BaCaBi2O4I2 (Amm2)

This crystal was modelled from CaBiO2I (Cmcm) by replacing 50% of the Ca by Ba in an ordered pattern.

Method
HSE06: hybrid DFT (our DFT code), gave the structure
r2SCAN: meta-GGA DFT (our DFT code), relaxed for itself
MACE-MPA-0: machine-learned potential, relaxed for itself

Computing times, on virtual CPUs of a shared AMD EPYC server
Method | k-points | One run
HSE06 (our DFT code) | 4×4×4 | 2.1 min on 2 CPUs
r2SCAN (our DFT code) | 5×5×4 | 1.8 min on 1 CPU
rSCAN (VASP) | 5×5×4 | not given
MS1 (VASP) | 5×5×4 | not given
DD-r2SCANH (VASP) | 3×3×2 | not given
MACE-MPA-0 | n/a | under 1 s on 1 CPU
One run is the wall time to compute the 10-atom cell from scratch, at fixed geometry with those k-points, plus any analysis of its bands, orbitals and charges, which differs between methods. One run of DD-r2SCANH (VASP) leaves out the run for its permittivity. Semilocal runs correct the energies, forces and stresses of HSE06 (our DFT code) for a coarse k-mesh, and a single run's time leaves them out.

Spin-orbit coupling is left out of the properties listed below, though the crystal holds Bi and I. The formation energy's elemental references include the I2 molecule.

Structure
The crystal is orthorhombic (Amm2). Its primitive cell in extended XYZ format, in Å:
10
Lattice="2.9376 -7.0123 0 2.9376 7.0123 0 0 0 5.7464" pbc="T T T"
O 1.589 -0.088 5.717
O 4.287 -0.088 5.717
O 4.287 -0.088 2.903
O 1.589 -0.088 2.903
Ba 2.938 -5.589 1.437
Ca 2.938 5.888 4.31
I 2.938 3.709 1.437
I 2.938 -3.486 4.31
Bi 2.938 -1.088 1.437
Bi 2.938 0.918 4.31

Ba has 4 I at 3.56 to 3.72 and 4 O at 2.64 Å; Ca has 2 I at 3.61 and 4 O at 2.36 Å.

Properties
Property | Method and value
Band gap (eV) | HSE06 gives 3.84, r2SCAN gives 3.35
Formation energy (eV/atom) | HSE06 gives −1.877, r2SCAN gives −2.046, MACE-MPA-0 gives −1.979
Volume per atom (Å³) | HSE06 gives 23.67, r2SCAN gives 23.65, MACE-MPA-0 gives 24.42
Harmonic-mean electron mass (m_e) | r2SCAN gives 0.604

In HSE06 the gap is indirect.

Stability
At 0 K, HSE06 finds no imaginary vibration at the zone centre, though MACE-MPA-0 finds almost no stiffness against one strain. Its HSE06 energy of mixing from CaBiO2I and BaBiO2I in the Cmcm structure is +12 meV/atom.